Relaxed structures: Mg4IrRh3

Films of Mg4IrRh3 with (10-10) faces were cut to different thicknesses. Each has the bulk's composition, and bare surfaces. Indices refer to the conventional cell of the ordered crystal (R-3m). On the cubic axes of the simpler crystal in which Rh and Ir aren't told apart, (10-10) is of the type {211}. The in-plane lattice was held at the bulk's, and all atoms relaxed.

The (10-10) surface of Mg4IrRh3 (R-3m), 3.8 Å film, relaxed in r2SCAN:
24
Lattice="4.3711 0 0 0 21.4112 0 0 0 15.5174" pbc="T T F"
Mg 2.186 7.314 6.025
Mg 2.186 10.741 6.004
Mg 2.186 17.845 5.961
Mg 2.186 0.229 6.053
Mg 0 4.468 6.549
Rh 2.186 13.492 7.029
Mg 0 15.07 6.986
Ir 2.186 2.863 7.096
Rh 0 1.664 7.201
Rh 2.186 5.324 7.589
Rh 0 7.137 7.759
Rh 2.186 16.118 7.764
Ir 0 17.843 7.759
Rh 2.186 19.568 7.753
Rh 2.186 8.95 7.929
Rh 0 12.61 8.316
Ir 2.186 11.412 8.422
Rh 2.186 0.782 8.488
Mg 0 20.615 8.532
Mg 0 9.807 8.969
Mg 2.186 3.533 9.513
Mg 2.186 6.961 9.493
Mg 2.186 14.045 9.464
Mg 2.186 17.84 9.557

The (10-10) surface of Mg4IrRh3 (R-3m), 3.8 Å film, relaxed in PBEsol:
24
Lattice="4.3604 0 0 0 21.3593 0 0 0 15.5174" pbc="T T F"
Mg 2.18 17.813 5.946
Mg 2.18 0.218 6.041
Mg 2.18 7.296 6.01
Mg 2.18 10.749 6.01
Mg 0 4.456 6.553
Rh 2.18 13.466 7.044
Mg 0 15.029 6.95
Ir 2.18 2.856 7.083
Rh 0 1.664 7.205
Rh 2.18 5.317 7.592
Rh 0 7.12 7.759
Rh 2.18 16.082 7.754
Ir 0 17.799 7.759
Rh 2.18 19.517 7.763
Rh 2.18 8.922 7.925
Rh 0 12.576 8.312
Ir 2.18 11.384 8.434
Rh 2.18 0.774 8.474
Mg 0 20.57 8.567
Mg 0 9.784 8.964
Mg 2.18 3.491 9.507
Mg 2.18 6.943 9.507
Mg 2.18 14.022 9.477
Mg 2.18 17.786 9.572

The (10-10) surface of Mg4IrRh3 (R-3m), 5.0 Å film, relaxed in r2SCAN:
32
Lattice="4.3711 0 0 0 21.4112 0 0 0 16.7762" pbc="T T F"
Mg 0 8.649 5.833
Mg 2.186 1.053 6.329
Mg 2.186 11.431 6.426
Mg 2.186 16.792 6.378
Ir 2.186 3.573 6.607
Mg 2.186 6.262 6.647
Rh 2.186 14 6.641
Rh 2.186 8.865 7.097
Mg 0 20.435 7.214
Rh 0 1.679 7.605
Mg 0 15.036 7.627
Mg 0 4.417 7.759
Ir 0 17.681 7.818
Rh 0 12.348 7.885
Rh 0 7.178 8.015
Rh 2.186 18.82 8.292
Rh 0 9.728 8.484
Rh 2.186 21.371 8.761
Rh 2.186 16.2 8.891
Mg 2.186 2.72 9.017
Ir 2.186 10.867 8.958
Mg 2.186 13.512 9.149
Rh 2.186 5.458 9.171
Mg 2.186 8.113 9.562
Rh 0 19.683 9.679
Mg 0 0.876 10.129
Rh 0 14.548 10.136
Ir 0 3.564 10.169
Mg 0 6.084 10.447
Mg 0 11.757 10.398
Mg 0 17.118 10.351
Mg 2.186 19.899 10.943

The (10-10) surface of Mg4IrRh3 (R-3m), 5.0 Å film, relaxed in PBEsol:
32
Lattice="4.3604 0 0 0 21.3593 0 0 0 16.7762" pbc="T T F"
Mg 0 8.61 5.792
Mg 2.18 1.019 6.334
Mg 2.18 11.34 6.342
Mg 2.18 16.753 6.413
Mg 2.18 6.218 6.595
Ir 2.18 3.531 6.652
Rh 2.18 13.885 6.684
Rh 2.18 8.802 7.086
Mg 0 20.352 7.221
Rh 0 1.666 7.647
Mg 0 14.994 7.582
Mg 0 4.425 7.722
Rh 0 12.317 7.848
Ir 0 17.617 7.886
Rh 0 7.168 8.003
Rh 0 9.717 8.409
Rh 2.18 18.762 8.367
Rh 2.18 21.311 8.774
Ir 2.18 10.862 8.89
Rh 2.18 16.162 8.928
Mg 2.18 2.695 9.054
Rh 2.18 5.454 9.129
Mg 2.18 13.485 9.194
Mg 2.18 8.127 9.555
Rh 0 19.677 9.69
Ir 0 3.589 10.124
Rh 0 14.594 10.092
Mg 0 0.902 10.181
Mg 0 6.101 10.442
Mg 0 11.726 10.363
Mg 0 17.139 10.434
Mg 2.18 19.869 10.984

The (10-10) surface of Mg4IrRh3 (R-3m), 6.3 Å film, relaxed in r2SCAN:
40
Lattice="4.3711 0 0 0 21.4112 0 0 0 18.0349" pbc="T T F"
Mg 2.186 16.689 6.128
Mg 2.186 0.639 6.432
Mg 2.186 11.378 6.436
Rh 2.186 14.031 6.489
Rh 2.186 19.282 6.456
Mg 2.186 5.985 6.718
Rh 2.186 8.725 6.784
Ir 2.186 3.287 6.866
Ir 0 17.89 7.238
Rh 0 12.472 7.541
Rh 0 1.834 7.554
Mg 0 15.146 7.576
Rh 0 7.094 7.834
Mg 0 20.491 7.826
Mg 0 9.762 7.863
Mg 0 4.398 8.145
Rh 2.186 16.07 8.73
Mg 2.186 18.752 8.813
Mg 2.186 13.402 8.879
Rh 2.186 0 9.017
Ir 2.186 10.706 9.017
Mg 2.186 2.659 9.222
Mg 2.186 8.009 9.155
Rh 2.186 5.341 9.305
Mg 0 17.014 9.89
Mg 0 0.92 10.208
Mg 0 11.649 10.172
Rh 0 14.317 10.201
Mg 0 6.265 10.459
Rh 0 8.939 10.494
Rh 0 19.577 10.481
Ir 0 3.521 10.797
Ir 2.186 18.124 11.169
Rh 2.186 12.687 11.25
Mg 2.186 15.426 11.317
Rh 2.186 7.38 11.546
Rh 2.186 2.129 11.579
Mg 2.186 10.034 11.598
Mg 2.186 20.773 11.603
Mg 2.186 4.722 11.907

The (10-10) surface of Mg4IrRh3 (R-3m), 6.3 Å film, relaxed in PBEsol:
40
Lattice="4.3604 0 0 0 21.3593 0 0 0 18.0349" pbc="T T F"
Mg 2.18 16.584 6.097
Mg 2.18 0.579 6.393
Mg 2.18 11.295 6.409
Rh 2.18 13.935 6.498
Rh 2.18 19.17 6.45
Mg 2.18 5.921 6.688
Rh 2.18 8.64 6.798
Ir 2.18 3.208 6.865
Ir 0 17.826 7.209
Rh 0 1.81 7.53
Rh 0 12.432 7.52
Mg 0 15.09 7.577
Rh 0 7.068 7.809
Mg 0 20.421 7.822
Mg 0 9.727 7.863
Mg 0 4.371 8.143
Rh 2.18 16.034 8.729
Mg 2.18 18.706 8.808
Mg 2.18 13.372 8.878
Rh 2.18 0 9.017
Ir 2.18 10.68 9.017
Mg 2.18 2.654 9.227
Mg 2.18 7.987 9.157
Rh 2.18 5.325 9.306
Mg 0 16.988 9.892
Mg 0 0.939 10.212
Mg 0 11.633 10.172
Rh 0 14.291 10.226
Mg 0 6.269 10.458
Rh 0 8.927 10.515
Rh 0 19.549 10.505
Ir 0 3.533 10.825
Rh 2.18 12.719 11.236
Ir 2.18 18.152 11.17
Mg 2.18 15.438 11.347
Rh 2.18 7.424 11.537
Rh 2.18 2.189 11.584
Mg 2.18 10.064 11.626
Mg 2.18 20.78 11.642
Mg 2.18 4.775 11.938
